Relaxed structures: IrSn

In IrSn, one Sn atom in 18 was replaced by Be or Lu. All runs used one cell of 36 atoms, in which the atoms and the lattice relaxed.

Be substituting for Sn in IrSn (P-3m1), 1 in 18, relaxed in r2SCAN:
{"group": "R3m", "cell": {"a": 11.76, "c": 17.045}, "sites": [["Be", "3a", 0, 0, 0.6907], ["Ir", "9b", 0.1887, 0.0944, 0.7732], ["Ir", "9b", 0.1901, 0.095, 0.6109], ["Ir", "9b", 0.2199, 0.1099, 0.113], ["Ir", "9b", 0.2203, 0.4406, 0.1085], ["Ir", "9b", 0.2206, 0.1103, 0.9466], ["Ir", "9b", 0.2219, 0.4439, 0.9471], ["Sn", "3a", 0, 0, 0.0303], ["Sn", "3a", 0, 0, 0.3633], ["Sn", "9b", 0.0969, 0.5485, 0.1853], ["Sn", "9b", 0.1019, 0.5509, 0.8672], ["Sn", "9b", 0.1078, 0.5539, 0.5317], ["Sn", "18c", 0.0113, 0.3433, 0.3609]]}

Be substituting for Sn in IrSn (P-3m1), 1 in 18, relaxed in PBEsol:
{"group": "R3m", "cell": {"a": 11.723, "c": 16.941}, "sites": [["Be", "3a", 0, 0, 0.0235], ["Ir", "9b", 0.1857, 0.0929, 0.1065], ["Ir", "9b", 0.1878, 0.0939, 0.9435], ["Ir", "9b", 0.2198, 0.1099, 0.4464], ["Ir", "9b", 0.2198, 0.4396, 0.4418], ["Ir", "9b", 0.2208, 0.1104, 0.2801], ["Ir", "9b", 0.2222, 0.1111, 0.6143], ["Sn", "3a", 0, 0, 0.3635], ["Sn", "3a", 0, 0, 0.6977], ["Sn", "9b", 0.0954, 0.5477, 0.5177], ["Sn", "9b", 0.1019, 0.551, 0.2009], ["Sn", "9b", 0.1069, 0.5535, 0.8656], ["Sn", "18c", 0.0126, 0.3442, 0.6942]]}

Be substituting for Sn in IrSn (P-3m1), 1 in 18, relaxed in HSE06:
{"group": "R3m", "cell": {"a": 11.669, "c": 17.094}, "sites": [["Be", "3a", 0, 0, 0.6903], ["Ir", "9b", 0.1863, 0.0932, 0.7736], ["Ir", "9b", 0.1882, 0.0941, 0.6102], ["Ir", "9b", 0.2187, 0.1094, 0.1131], ["Ir", "9b", 0.219, 0.438, 0.1082], ["Ir", "9b", 0.2201, 0.1101, 0.9462], ["Ir", "9b", 0.2221, 0.4442, 0.948], ["Sn", "3a", 0, 0, 0.0296], ["Sn", "3a", 0, 0, 0.3653], ["Sn", "9b", 0.0962, 0.5481, 0.184], ["Sn", "9b", 0.1018, 0.5509, 0.8685], ["Sn", "9b", 0.106, 0.553, 0.5317], ["Sn", "18c", 0.013, 0.3455, 0.3607]]}

Be substituting for Sn in IrSn (P-3m1), 1 in 18, relaxed in HSEsol:
{"group": "R3m", "cell": {"a": 11.58, "c": 16.984}, "sites": [["Be", "3a", 0, 0, 0.0232], ["Ir", "9b", 0.1855, 0.0927, 0.107], ["Ir", "9b", 0.1882, 0.0941, 0.9432], ["Ir", "9b", 0.218, 0.109, 0.4465], ["Ir", "9b", 0.2186, 0.4372, 0.4416], ["Ir", "9b", 0.2203, 0.1102, 0.2794], ["Ir", "9b", 0.2221, 0.4443, 0.2816], ["Sn", "3a", 0, 0, 0.3624], ["Sn", "3a", 0, 0, 0.6994], ["Sn", "9b", 0.0959, 0.5479, 0.5169], ["Sn", "9b", 0.102, 0.551, 0.2022], ["Sn", "9b", 0.1054, 0.5527, 0.8651], ["Sn", "18c", 0.0133, 0.3458, 0.6941]]}

Lu substituting for Sn in IrSn (P-3m1), 1 in 18, relaxed in r2SCAN:
{"group": "R3m", "cell": {"a": 11.98, "c": 16.949}, "sites": [["Ir", "9b", 0.2147, 0.4294, 0.4453], ["Ir", "9b", 0.216, 0.4319, 0.2796], ["Ir", "9b", 0.2181, 0.1091, 0.4456], ["Ir", "9b", 0.2213, 0.1107, 0.9437], ["Ir", "9b", 0.2215, 0.443, 0.777], ["Ir", "9b", 0.2221, 0.4441, 0.9421], ["Lu", "3a", 0, 0, 0.6985], ["Sn", "3a", 0, 0, 0.0272], ["Sn", "3a", 0, 0, 0.3583], ["Sn", "9b", 0.1074, 0.2148, 0.5353], ["Sn", "9b", 0.1093, 0.2185, 0.8575], ["Sn", "9b", 0.1102, 0.2204, 0.1905], ["Sn", "18c", 0.0009, 0.3383, 0.6944]]}

Lu substituting for Sn in IrSn (P-3m1), 1 in 18, relaxed in PBEsol:
{"group": "R3m", "cell": {"a": 11.958, "c": 16.816}, "sites": [["Ir", "9b", 0.2148, 0.4296, 0.7784], ["Ir", "9b", 0.2162, 0.4324, 0.6132], ["Ir", "9b", 0.2178, 0.1089, 0.7789], ["Ir", "9b", 0.2211, 0.1106, 0.2769], ["Ir", "9b", 0.2215, 0.4431, 0.1104], ["Ir", "9b", 0.222, 0.4439, 0.2754], ["Lu", "3a", 0, 0, 0.0318], ["Sn", "3a", 0, 0, 0.3606], ["Sn", "3a", 0, 0, 0.6914], ["Sn", "9b", 0.1075, 0.215, 0.8686], ["Sn", "9b", 0.1093, 0.2185, 0.1908], ["Sn", "9b", 0.1104, 0.2207, 0.524], ["Sn", "18c", 0.0011, 0.3386, 0.0277]]}

Lu substituting for Sn in IrSn (P-3m1), 1 in 18, relaxed in HSE06:
{"group": "R3m", "cell": {"a": 11.889, "c": 17.03}, "sites": [["Ir", "9b", 0.2136, 0.4272, 0.4458], ["Ir", "9b", 0.2147, 0.4294, 0.2791], ["Ir", "9b", 0.2167, 0.1083, 0.4457], ["Ir", "9b", 0.2205, 0.441, 0.7768], ["Ir", "9b", 0.2212, 0.1106, 0.9442], ["Ir", "9b", 0.2222, 0.4444, 0.9416], ["Lu", "3a", 0, 0, 0.6986], ["Sn", "3a", 0, 0, 0.0283], ["Sn", "3a", 0, 0, 0.3574], ["Sn", "9b", 0.1072, 0.2144, 0.5366], ["Sn", "9b", 0.1086, 0.2172, 0.8576], ["Sn", "9b", 0.11, 0.2199, 0.1891], ["Sn", "18c", 0.0002, 0.3386, 0.6943]]}

Lu substituting for Sn in IrSn (P-3m1), 1 in 18, relaxed in HSEsol:
{"group": "R3m", "cell": {"a": 11.799, "c": 16.914}, "sites": [["Ir", "9b", 0.2136, 0.4272, 0.4457], ["Ir", "9b", 0.2147, 0.4294, 0.2792], ["Ir", "9b", 0.2161, 0.1081, 0.4457], ["Ir", "9b", 0.2204, 0.4408, 0.7769], ["Ir", "9b", 0.2209, 0.1104, 0.9443], ["Ir", "9b", 0.2221, 0.4443, 0.9415], ["Lu", "3a", 0, 0, 0.6986], ["Sn", "3a", 0, 0, 0.0287], ["Sn", "3a", 0, 0, 0.357], ["Sn", "9b", 0.1073, 0.2146, 0.5368], ["Sn", "9b", 0.1085, 0.217, 0.8576], ["Sn", "9b", 0.1101, 0.2202, 0.189], ["Sn", "18c", 0.0002, 0.3388, 0.6943]]}
